VTa2TiC4 (Cmmm)

VTa2TiC4 was derived from HfTa2TiC4 (Cmmm; itself made from TaC by substitution) by replacing Hf by V.

How was it computed?
We optimised the atoms and lattice with plane-wave PBEsol, keeping the symmetry. For comparison we relaxed it with the machine-learned potential PET-OMAD-S and r2SCAN.

Computing times, on virtual CPUs of a shared Intel Xeon (Granite Rapids) server
Method | k-points | One run
PBEsol | 7×7×12 | 44 s on 1 CPU
r2SCAN | 7×7×12 | 2.2 min on 1 CPU
PET-OMAD-S | n/a | under 1 s on 1 CPU
One run is the wall time to compute the 8-atom cell from scratch, at fixed geometry with those k-points, plus any analysis of its bands, orbitals and charges, which differs between methods.

The formation energy's elemental references include diamond-cubic C. The resistivity is only the part that phonons cause in a perfect, ordered crystal, by the Boltzmann equation with harmonic phonons and no thermal expansion. In tests, half of 39 compounds measured 1.2 to 2 times PBEsol's, in part from their defects. A third measured more, carbides often several times as much, and a few somewhat less. Spin-orbit coupling is left out, and can matter with Ta: in tests with Ta, W, Re, Ir and Pt, leaving it out put the resistivity 4 to 36% low. The mean over directions is the inverse of the mean conductivity, and is near a polycrystal's value.

Where are the atoms?
{"space_group": "Cmmm (No. 65)", "abc_angstrom": [6.147, 8.666, 3.07], "angles": [90, 90, 90], "sites": [["C", "4i", 0, 0.2482, 0], ["C", "4h", 0.245, 0, 0.5], ["Ti", "2b", 0, 0.5, 0], ["V", "2a", 0, 0, 0], ["Ta", "4f", 0.25, 0.25, 0.5]]}

What is known of its stability?
At 0 K, PBEsol finds no imaginary vibration in a supercell of 96 atoms.

What does the calculation predict?
Method | Formation energy (eV/atom) | Volume per atom (Å³) | Resistivity from phonons at 300 K (mean over directions), in μΩ cm | Bulk modulus (GPa)
PBEsol | −0.718 | 10.22 | 28.8 | 319
PET-OMAD-S | −0.725 | 10.20 | n/a | 287
r2SCAN | −0.797 | 10.40 | n/a | 314

It has no band gap in PBEsol, and the states at the Fermi level are mainly V d, Ta d and C p.